Relaxed structures: HfTa2ZrNbC5

Films of HfTa2ZrNbC5 with (010) faces were cut to different thicknesses. Each has the bulk's composition, and bare surfaces. Indices refer to the conventional cell of the ordered crystal (Imm2). The in-plane lattice was held at the bulk's, and all atoms relaxed.

HfTa2ZrNbC5 (Imm2), relaxed in PBEsol:
{"group": "Imm2", "cell": {"a": 3.192, "b": 4.511, "c": 15.991}, "sites": [["C", "2b", 0, 0.5, 0.001], ["C", "2b", 0, 0.5, 0.195], ["C", "2b", 0, 0.5, 0.4042], ["C", "2b", 0, 0.5, 0.5972], ["C", "2b", 0, 0.5, 0.8022], ["Hf", "2a", 0, 0, 0.1993], ["Nb", "2a", 0, 0, 0.4018], ["Ta", "2a", 0, 0, 0.5982], ["Ta", "2a", 0, 0, 0.9997], ["Zr", "2a", 0, 0, 0.8015]]}

The (010) surface of HfTa2ZrNbC5 (Imm2), 4.5 Å film, relaxed in PBEsol:
20
Lattice="15.991 0 0 0 3.1915 0 0 0 15.2553" pbc="T T F"
C 9.529 0 6.384
C 3.142 0 6.517
C 6.426 0 6.48
C 12.902 0 6.504
C 15.983 0 6.535
Hf 4.747 1.596 6.525
Zr 11.209 1.596 6.474
Ta 8.019 1.596 6.583
Nb 1.56 1.596 6.694
Ta 14.433 1.596 6.679
Ta 6.437 0 8.577
Nb 9.555 0 8.562
Ta 0.023 0 8.672
Hf 12.743 0 8.73
C 7.987 1.596 8.72
C 11.138 1.596 8.739
Zr 3.213 0 8.781
C 4.907 1.596 8.751
C 14.422 1.596 8.775
C 1.534 1.596 8.871

The (010) surface of HfTa2ZrNbC5 (Imm2), 6.8 Å film, relaxed in PBEsol:
30
Lattice="15.991 0 0 0 3.1915 0 0 0 17.5106" pbc="T T F"
C 3.139 0 6.427
C 12.896 0 6.446
C 6.44 0 6.487
C 9.52 0 6.463
C 15.977 0 6.488
Hf 4.796 1.596 6.54
Zr 11.194 1.596 6.518
Nb 1.569 1.596 6.664
Ta 7.99 1.596 6.694
Ta 14.427 1.596 6.674
Ta 0.013 0 8.755
Zr 3.21 0 8.755
Ta 6.4 0 8.755
Nb 9.592 0 8.755
Hf 12.763 0 8.755
C 1.555 1.596 8.755
C 4.861 1.596 8.755
C 7.986 1.596 8.755
C 11.158 1.596 8.755
C 14.427 1.596 8.755
Nb 1.569 1.596 10.846
Ta 7.99 1.596 10.817
Ta 14.427 1.596 10.836
C 6.44 0 11.024
C 9.52 0 11.047
C 15.977 0 11.022
Hf 4.796 1.596 10.971
Zr 11.194 1.596 10.992
C 3.139 0 11.083
C 12.896 0 11.064

The (010) surface of HfTa2ZrNbC5 (Imm2), 9.0 Å film, relaxed in PBEsol:
40
Lattice="15.991 0 0 0 3.1915 0 0 0 19.766" pbc="T T F"
C 3.132 0 6.44
C 12.904 0 6.443
C 6.444 0 6.496
C 9.513 0 6.469
C 15.982 0 6.517
Hf 4.795 1.596 6.528
Zr 11.196 1.596 6.486
Nb 1.565 1.596 6.67
Ta 7.985 1.596 6.691
Ta 14.435 1.596 6.679
C 1.55 1.596 8.732
C 4.864 1.596 8.704
C 7.983 1.596 8.734
C 11.161 1.596 8.672
C 14.426 1.596 8.738
Ta 0.01 0 8.845
Zr 3.2 0 8.788
Ta 6.401 0 8.805
Nb 9.589 0 8.793
Hf 12.775 0 8.772
Ta 8.006 1.596 10.921
C 6.431 0 11.028
C 9.546 0 11.034
C 15.978 0 11.032
Nb 1.594 1.596 10.973
Hf 4.779 1.596 10.994
Zr 11.196 1.596 10.978
Ta 14.397 1.596 10.961
C 3.165 0 11.094
C 12.859 0 11.062
Ta 6.44 0 13.087
Nb 9.561 0 13.096
Ta 15.981 0 13.075
Hf 12.79 0 13.238
C 7.987 1.596 13.249
Zr 3.2 0 13.28
C 1.517 1.596 13.297
C 4.908 1.596 13.323
C 11.128 1.596 13.326
C 14.439 1.596 13.27
